Relaxed structures: Ba2Sc4HfZrO12

Hydrostatic pressure was applied to Ba2Sc4HfZrO12. The atoms and the lattice relaxed at each pressure.

Ba2Sc4HfZrO12 (Pm), at 4 GPa, relaxed in PBEsol (VASP):
{"group": "Pm", "cell": {"a": 5.363, "b": 8.135, "c": 5.615, "beta": 90.07}, "sites": [["Ba", "1a", 0.2486, 0, 0.5196], ["Ba", "1a", 0.7521, 0, 0.021], ["Hf", "1b", 0.2579, 0.5, 0.4149], ["O", "1a", 0.2708, 0, 0.9912], ["O", "1a", 0.7302, 0, 0.4918], ["O", "1b", 0.1064, 0.5, 0.0585], ["O", "1b", 0.8986, 0.5, 0.5572], ["O", "2c", 0.0981, 0.2574, 0.3306], ["O", "2c", 0.4425, 0.3441, 0.6859], ["O", "2c", 0.5546, 0.3438, 0.1895], ["O", "2c", 0.9014, 0.2566, 0.8312], ["Sc", "2c", 0.2389, 0.2635, 0.9887], ["Sc", "2c", 0.7615, 0.2636, 0.4889], ["Zr", "1b", 0.7415, 0.5, 0.916]]}

Ba2Sc4HfZrO12 (Pm), at 8 GPa, relaxed in PBEsol (VASP):
{"group": "Pm", "cell": {"a": 5.325, "b": 8.077, "c": 5.577, "beta": 90.06}, "sites": [["Ba", "1a", 0.248, 0, 0.5219], ["Ba", "1a", 0.7527, 0, 0.0234], ["Hf", "1b", 0.2585, 0.5, 0.4143], ["O", "1a", 0.2716, 0, 0.9933], ["O", "1a", 0.7294, 0, 0.4942], ["O", "1b", 0.1071, 0.5, 0.0573], ["O", "1b", 0.8979, 0.5, 0.5563], ["O", "2c", 0.098, 0.2564, 0.33], ["O", "2c", 0.442, 0.3438, 0.6856], ["O", "2c", 0.5549, 0.3434, 0.1892], ["O", "2c", 0.9014, 0.2555, 0.8307], ["Sc", "2c", 0.2398, 0.2625, 0.988], ["Sc", "2c", 0.7607, 0.2626, 0.4884], ["Zr", "1b", 0.7411, 0.5, 0.9156]]}

Ba2Sc4HfZrO12 (Pm), at 16 GPa, relaxed in PBEsol (VASP):
{"group": "Pm", "cell": {"a": 5.257, "b": 7.979, "c": 5.509, "beta": 90.04}, "sites": [["Ba", "1a", 0.2468, 0, 0.5258], ["Ba", "1a", 0.754, 0, 0.0278], ["Hf", "1b", 0.2595, 0.5, 0.413], ["O", "1a", 0.2732, 0, 0.9977], ["O", "1a", 0.7278, 0, 0.499], ["O", "1b", 0.1084, 0.5, 0.0549], ["O", "1b", 0.8965, 0.5, 0.5542], ["O", "2c", 0.098, 0.2548, 0.329], ["O", "2c", 0.4412, 0.3433, 0.6849], ["O", "2c", 0.5556, 0.343, 0.1885], ["O", "2c", 0.9013, 0.2538, 0.8299], ["Sc", "2c", 0.2414, 0.261, 0.9867], ["Sc", "2c", 0.7591, 0.2611, 0.4874], ["Zr", "1b", 0.7404, 0.5, 0.9146]]}
